Crystal record: Ba2ZnSO6 (Fm-3m)

This crystal was built from Ba2ZnTeO6 (Fm-3m) by replacing Te by S.

The geometry is from PBE (VASP, 520 eV cutoff) under symmetry constraints. Single-point runs followed with the hybrid HSE06 (VASP). Values from the machine-learned potential MACE-MPA-0 and LDA (GPAW) follow a separate relaxation.

Computing times, on virtual CPUs of a shared server
Method | k-points | One run
PBE (VASP) | 6×6×6 | not given
LDA (GPAW) | 6×6×6 | 1.7 min on 2 CPUs
SCAN (GPAW) | 6×6×6 | 5.4 min on 2 CPUs
HSE06 (VASP) | 3×3×3 | not given
MACE-MPA-0 | n/a | under 1 s on 1 CPU
One run is the wall time to compute the 10-atom cell from scratch, at fixed geometry with those k-points, plus any analysis of its bands, orbitals and charges, which differs between methods.

A machine-learned potential finds that this structure, once disturbed, distorts and gains at least 329 meV per atom. The formation energy's elemental references include the S8 molecule.

The crystal is cubic (Fm-3m). Its primitive cell in extended XYZ format, in Å:
10
Lattice="0 3.9692 3.9692 3.9692 0 3.9692 3.9692 3.9692 0" pbc="T T T"
O 3.969 3.969 5.713
O 3.969 2.225 3.969
O 2.225 3.969 3.969
O 3.969 3.969 2.225
O 3.969 5.713 3.969
O 5.713 3.969 3.969
Zn 0 0 0
S 3.969 3.969 3.969
Ba 5.954 5.954 5.954
Ba 1.985 1.985 1.985

Zn has 6 O at 2.23 Å; S has 6 O at 1.74 Å.

Band gap (eV): PBE gives 0.00, HSE06 gives 1.17, LDA gives 0.00
Formation energy (eV/atom): PBE gives −1.678, LDA gives −2.137
Volume per atom (Å³): PBE gives 12.51, MACE-MPA-0 gives 12.52, LDA gives 11.47
Highest TO phonon at Γ (cm⁻¹): PBE gives 606, MACE-MPA-0 gives 582

It has no band gap in PBE.

At 0 K, MACE-MPA-0 finds it unstable against strain.